Relaxed structures: YSc2InN4

Shear strain was applied to YSc2InN4 between [110] and [001]. The strain is the decrease of the right angle between them, in hundredths of a radian. Indices refer to the conventional cell of the ordered crystal (I4/mmm). On the tetragonal axes of the simpler crystal in which Y and In aren't told apart, [001] is of the type <001> and [110] is of the type <100>. Only the atoms relaxed in the strained cells.

YSc2InN4 (I4/mmm), relaxed in LDA (Quantum ESPRESSO):
{"group": "I4/mmm", "cell": {"a": 4.599, "c": 9.129}, "sites": [["In", "2b", 0, 0, 0.5], ["N", "4c", 0, 0.5, 0], ["N", "4e", 0, 0, 0.2503], ["Sc", "4d", 0, 0.5, 0.25], ["Y", "2a", 0, 0, 0]]}

YSc2InN4 (I4/mmm), relaxed in r2SCAN+rVV10 (VASP):
{"group": "I4/mmm", "cell": {"a": 4.663, "c": 9.25}, "sites": [["In", "2b", 0, 0, 0.5], ["N", "4c", 0, 0.5, 0], ["N", "4e", 0, 0, 0.251], ["Sc", "4d", 0, 0.5, 0.25], ["Y", "2a", 0, 0, 0]]}

YSc2InN4 (I4/mmm), relaxed in AM05 (SIESTA):
{"group": "I4/mmm", "cell": {"a": 4.655, "c": 9.23}, "sites": [["In", "2b", 0, 0, 0.5], ["N", "4c", 0, 0.5, 0], ["N", "4e", 0, 0, 0.2494], ["Sc", "4d", 0, 0.5, 0.25], ["Y", "2a", 0, 0, 0]]}

YSc2InN4 (I4/mmm), +2.25% shear strain between [110] and [001], relaxed in r2SCAN (VASP):
{"group": "C2/m", "cell": {"a": 6.61, "b": 6.609, "c": 5.631, "beta": 124.64}, "sites": [["In", "2b", 0, 0.5, 0], ["N", "4e", 0.25, 0.25, 0], ["N", "4i", 0.2476, 0.5, 0.498], ["Sc", "4h", 0, 0.252, 0.5], ["Y", "2a", 0, 0, 0]]}

YSc2InN4 (I4/mmm), +2.25% shear strain between [110] and [001], relaxed in PBEsol (VASP):
{"group": "C2/m", "cell": {"a": 6.564, "b": 6.563, "c": 5.596, "beta": 124.61}, "sites": [["In", "2b", 0, 0.5, 0], ["N", "4e", 0.25, 0.25, 0], ["N", "4i", 0.2486, 0.5, 0.5002], ["Sc", "4h", 0, 0.2521, 0.5], ["Y", "2a", 0, 0, 0]]}

YSc2InN4 (I4/mmm), +2.25% shear strain between [110] and [001], relaxed in r2SCAN+rVV10 (VASP):
{"group": "C2/m", "cell": {"a": 6.595, "b": 6.595, "c": 5.62, "beta": 124.63}, "sites": [["In", "2b", 0, 0.5, 0], ["N", "4e", 0.25, 0.25, 0], ["N", "4i", 0.2478, 0.5, 0.498], ["Sc", "4h", 0, 0.2518, 0.5], ["Y", "2a", 0, 0, 0]]}

YSc2InN4 (I4/mmm), +4.5% shear strain between [110] and [001], relaxed in r2SCAN (VASP):
{"group": "C2/m", "cell": {"a": 6.611, "b": 6.609, "c": 5.57, "beta": 123.78}, "sites": [["In", "2b", 0, 0.5, 0], ["N", "4e", 0.25, 0.25, 0], ["N", "4i", 0.2462, 0.5, 0.498], ["Sc", "4h", 0, 0.254, 0.5], ["Y", "2a", 0, 0, 0]]}

YSc2InN4 (I4/mmm), +4.5% shear strain between [110] and [001], relaxed in PBEsol (VASP):
{"group": "C2/m", "cell": {"a": 6.565, "b": 6.563, "c": 5.536, "beta": 123.75}, "sites": [["In", "2b", 0, 0.5, 0], ["N", "4e", 0.25, 0.25, 0], ["N", "4i", 0.2472, 0.5, 0.5002], ["Sc", "4h", 0, 0.2542, 0.5], ["Y", "2a", 0, 0, 0]]}

YSc2InN4 (I4/mmm), +4.5% shear strain between [110] and [001], relaxed in r2SCAN+rVV10 (VASP):
{"group": "C2/m", "cell": {"a": 6.597, "b": 6.595, "c": 5.559, "beta": 123.77}, "sites": [["In", "2b", 0, 0.5, 0], ["N", "4e", 0.25, 0.25, 0], ["N", "4i", 0.2465, 0.5, 0.498], ["Sc", "4h", 0, 0.2537, 0.5], ["Y", "2a", 0, 0, 0]]}

YSc2InN4 (I4/mmm), +6.75% shear strain between [110] and [001], relaxed in r2SCAN (VASP):
{"group": "C2/m", "cell": {"a": 6.613, "b": 6.609, "c": 5.51, "beta": 122.91}, "sites": [["In", "2b", 0, 0.5, 0], ["N", "4e", 0.25, 0.25, 0], ["N", "4i", 0.2448, 0.5, 0.498], ["Sc", "4h", 0, 0.2559, 0.5], ["Y", "2a", 0, 0, 0]]}

YSc2InN4 (I4/mmm), +6.75% shear strain between [110] and [001], relaxed in PBEsol (VASP):
{"group": "C2/m", "cell": {"a": 6.567, "b": 6.563, "c": 5.476, "beta": 122.88}, "sites": [["In", "2b", 0, 0.5, 0], ["N", "4e", 0.25, 0.25, 0], ["N", "4i", 0.2458, 0.5, 0.5002], ["Sc", "4h", 0, 0.2561, 0.5], ["Y", "2a", 0, 0, 0]]}

YSc2InN4 (I4/mmm), +6.75% shear strain between [110] and [001], relaxed in LDA (Quantum ESPRESSO):
{"group": "C2/m", "cell": {"a": 6.507, "b": 6.504, "c": 5.426, "beta": 122.88}, "sites": [["In", "2b", 0, 0.5, 0], ["N", "4e", 0.25, 0.25, 0], ["N", "4i", 0.2455, 0.5, 0.4995], ["Sc", "4h", 0, 0.2561, 0.5], ["Y", "2a", 0, 0, 0]]}

YSc2InN4 (I4/mmm), +6.75% shear strain between [110] and [001], relaxed in r2SCAN+rVV10 (VASP):
{"group": "C2/m", "cell": {"a": 6.599, "b": 6.595, "c": 5.499, "beta": 122.9}, "sites": [["In", "2b", 0, 0.5, 0], ["N", "4e", 0.25, 0.25, 0], ["N", "4i", 0.2453, 0.5, 0.498], ["Sc", "4h", 0, 0.2556, 0.5], ["Y", "2a", 0, 0, 0]]}

YSc2InN4 (I4/mmm), +6.75% shear strain between [110] and [001], relaxed in AM05 (SIESTA):
{"group": "C2/m", "cell": {"a": 6.586, "b": 6.582, "c": 5.488, "beta": 122.91}, "sites": [["In", "2b", 0, 0.5, 0], ["N", "4e", 0.25, 0.25, 0], ["N", "4i", 0.2458, 0.5, 0.5012], ["Sc", "4h", 0, 0.2564, 0.5], ["Y", "2a", 0, 0, 0]]}
